Cubic Nd4IrNi6Si6 from first principles

The starting structure is that of Ho4Ir7Ge6 (Im-3m), with Ho replaced by Nd, the Ir on one of its sites replaced by Ni, and Ge replaced by Si.

VASP relaxed the atoms and the lattice in PBE, with PBE PAW potentials (Si, Ni_pv, Nd_3, Ir), a 520 eV cutoff, Gaussian smearing of 0.1 eV and 5×5×5 k-points along the computed cell's own vectors. The spins are collinear and spin–orbit coupling is left out, so no moment has an orbital part. An atom's moment is the part within a sphere round it, so the atoms' moments needn't add up to the cell's.

Computing times, on virtual CPUs of a shared Intel Xeon server
Method | k-points | Work | Runs | Total CPU time
PBE (VASP) | 5×5×5 | 1 cell of 17 atoms, relaxed | 4 | 73 min
A total includes any relaxation, mostly from another method's geometry, and further runs for band edges, spin states, other properties or references, whose cells and meshes can differ.

The 4f electrons of Nd are frozen in the core, as in Nd³⁺, so no computed moment includes theirs. By Hund's rules the free ion has 3.27 μB, from spin and orbit together, and a crystal's field can lower that. The PBE formation energy is against the pure elements, each relaxed by the same method, and has no fitted corrections. In a test on known compounds, such values lay typically 0.05 eV per atom from measured enthalpies, and over 0.18 in one case of ten. It doesn't show whether the crystal is stable against other compounds.

The crystal is cubic, Im-3m (No. 229), with a = 8.228 Å. These and the sites are of the conventional cell, and the computed one has 17 atoms.

Element | Site | Position | Spin moment in PBE, without the 4f electrons of Nd (μB)
Si | 12e | 0, 0, 0.3369 | 0.00
Ni | 12d | 0, 1/4, 1/2 | 0.00
Nd | 8c | 1/4, 1/4, 1/4 | 0.00
Ir | 2a | 0, 0, 0 | 0.00

Property | Method and value
Net spin moment of the 17-atom cell, without the 4f electrons of Nd | PBE gives 0.00 μB
Formation energy | PBE gives −0.634 eV/atom
Volume | PBE gives 16.38 Å³ per atom

In PBE the state given has no atom with a moment of 0.1 μB or more, and no gap or one of under 0.1 eV. Its spins started with sizes of 1.5 μB on Ni. The crystal was first relaxed from a start with parallel spins, and two other patterns of signs were then tried at that geometry. Both ended with much the same moments as the first. An order that wasn't tried may lie lower. The relaxation kept the symmetry of the atoms and their starting spins. Any distortions of under 0.02 Å were then averaged out.